Relaxed structures: TaN

Hydrostatic pressure was applied to TaN. The atoms and the lattice relaxed at each pressure.

TaN (P-6m2), at 3 GPa, relaxed in PBEsol (VASP):
{"group": "P-6m2", "cell": {"a": 2.918, "c": 2.867}, "sites": [["N", "1e", "2/3", "1/3", 0], ["Ta", "1b", 0, 0, 0.5]]}

TaN (P-6m2), at 6 GPa, relaxed in PBEsol (VASP):
{"group": "P-6m2", "cell": {"a": 2.91, "c": 2.86}, "sites": [["N", "1e", "2/3", "1/3", 0], ["Ta", "1b", 0, 0, 0.5]]}

TaN (P-6m2), at 9 GPa, relaxed in PBEsol (VASP):
{"group": "P-6m2", "cell": {"a": 2.902, "c": 2.854}, "sites": [["N", "1e", "2/3", "1/3", 0], ["Ta", "1b", 0, 0, 0.5]]}

TaN (P-6m2), at 12 GPa, relaxed in PBEsol (VASP):
{"group": "P-6m2", "cell": {"a": 2.894, "c": 2.848}, "sites": [["N", "1e", "2/3", "1/3", 0], ["Ta", "1b", 0, 0, 0.5]]}
